Relaxed structures: Ni2GeSi

A uniaxial stress strained Ni2GeSi along [001]. Positive strain is tensile. Indices refer to the conventional cell of the ordered crystal (Pmn21). The atoms and the rest of the lattice relaxed, so that the only stress is the imposed one.

Ni2GeSi (Pmn21), -2.4% uniaxial strain along [001], relaxed in PBE (VASP):
{"group": "Pmn2_1", "cell": {"a": 3.436, "b": 5.342, "c": 5.603}, "sites": [["Ge", "2a", 0, 0.4348, 0.0878], ["Ni", "2a", 0, 0.2451, 0.6874], ["Ni", "2a", 0, 0.7714, 0.8134], ["Si", "2a", 0, 0.9329, 0.4114]]}

Ni2GeSi (Pmn21), -1.2% uniaxial strain along [001], relaxed in PBE (VASP):
{"group": "Pmn2_1", "cell": {"a": 3.411, "b": 5.338, "c": 5.672}, "sites": [["Ge", "2a", 0, 0.4352, 0.0854], ["Ni", "2a", 0, 0.2446, 0.6883], ["Ni", "2a", 0, 0.7706, 0.8127], ["Si", "2a", 0, 0.9337, 0.4136]]}

Ni2GeSi (Pmn21), +1.2% uniaxial strain along [001], relaxed in PBE (VASP):
{"group": "Pmn2_1", "cell": {"a": 3.367, "b": 5.33, "c": 5.81}, "sites": [["Ge", "2a", 0, 0.4362, 0.0812], ["Ni", "2a", 0, 0.2435, 0.6902], ["Ni", "2a", 0, 0.7691, 0.8111], ["Si", "2a", 0, 0.9353, 0.4175]]}

Ni2GeSi (Pmn21), +2.4% uniaxial strain along [001], relaxed in PBE (VASP):
{"group": "Pmn2_1", "cell": {"a": 3.34, "b": 5.334, "c": 5.879}, "sites": [["Ge", "2a", 0, 0.4369, 0.0789], ["Ni", "2a", 0, 0.2428, 0.6912], ["Ni", "2a", 0, 0.7685, 0.8102], ["Si", "2a", 0, 0.9361, 0.4196]]}

Ni2GeSi (Pmn21), +2.4% uniaxial strain along [001], other dimensions held, relaxed in PBE (VASP):
{"group": "Pmn2_1", "cell": {"a": 3.392, "b": 5.331, "c": 5.879}, "sites": [["Ge", "2a", 0, 0.4371, 0.0808], ["Ni", "2a", 0, 0.2428, 0.6918], ["Ni", "2a", 0, 0.7682, 0.8097], ["Si", "2a", 0, 0.9368, 0.4178]]}
